Ge2Sb4SeTe7 (Pm)

The starting structure is that of GeSb2Te4 (R3m), with 1/8 of the Te replaced by Se in one ordered arrangement.

How was it computed?
Structure relaxed by r2SCAN+rVV10 in the program VASP. Also run on that structure: the hybrid HSE06 (VASP). Relaxed separately: rev-vdW-DF2 (VASP).

Computing times, on virtual CPUs of a shared AMD EPYC server
Method | k-points | One run
r2SCAN+rVV10 (VASP) | 3×6×2 | 5.4 min on 6 CPUs
rev-vdW-DF2 (VASP) | 3×6×2 | 2.7 min on 6 CPUs
B3LYP (VASP) | 2×3×1 | 19 min on 1 CPU
HSE06 (VASP) | 2×3×1 | 18 min on 1 CPU
G0W0@HSE06 (VASP) | 1×2×1 | 13 min on 16 CPUs
evGW@r2SCAN (VASP) | 1×2×1 | 7.8 min on 8 CPUs
One run is the wall time to compute the 14-atom cell from scratch, at fixed geometry with those k-points, plus any analysis of its bands, orbitals and charges, which differs between methods.

Spin-orbit coupling is left out of the properties listed below, though the crystal holds Sb and Te.

Where are the atoms?
data_Ge2Sb4SeTe7
_symmetry_space_group_name_H-M 'Pm'
_symmetry_Int_Tables_number 6
_cell_length_a 7.297
_cell_length_b 4.218
_cell_length_c 14.157
_cell_angle_alpha 90
_cell_angle_beta 100.01
_cell_angle_gamma 90
loop_
_atom_site_label
_atom_site_fract_x
_atom_site_fract_y
_atom_site_fract_z
Ge1 0.5718 0 0.7137
Ge2 0.0732 0.5 0.7162
Se1 0.7107 0 0.1322
Sb1 0.431 0 0.2756
Sb2 0.992 0 0.9955
Sb3 0.9136 0.5 0.2671
Sb4 0.5085 0.5 0.0016
Te1 0.8737 0 0.6146
Te2 0.1268 0 0.3897
Te3 0.2944 0 0.8775
Te4 0.3696 0.5 0.6131
Te5 0.6353 0.5 0.4007
Te6 0.2114 0.5 0.1339
Te7 0.788 0.5 0.8685

What does the calculation predict?
Property | r2SCAN+rVV10 | HSE06 | rev-vdW-DF2
Band gap (eV) | 0.28 | 0.38 | 0.13
Formation energy (eV/atom) | −0.117 | n/a | −0.131
Volume per atom (Å³) | 30.65 | n/a | 30.60

The r2SCAN+rVV10 gap is so narrow that the bands may be crossed or inverted. LMBJ in the program VASP has no result, as it failed a test of convergence.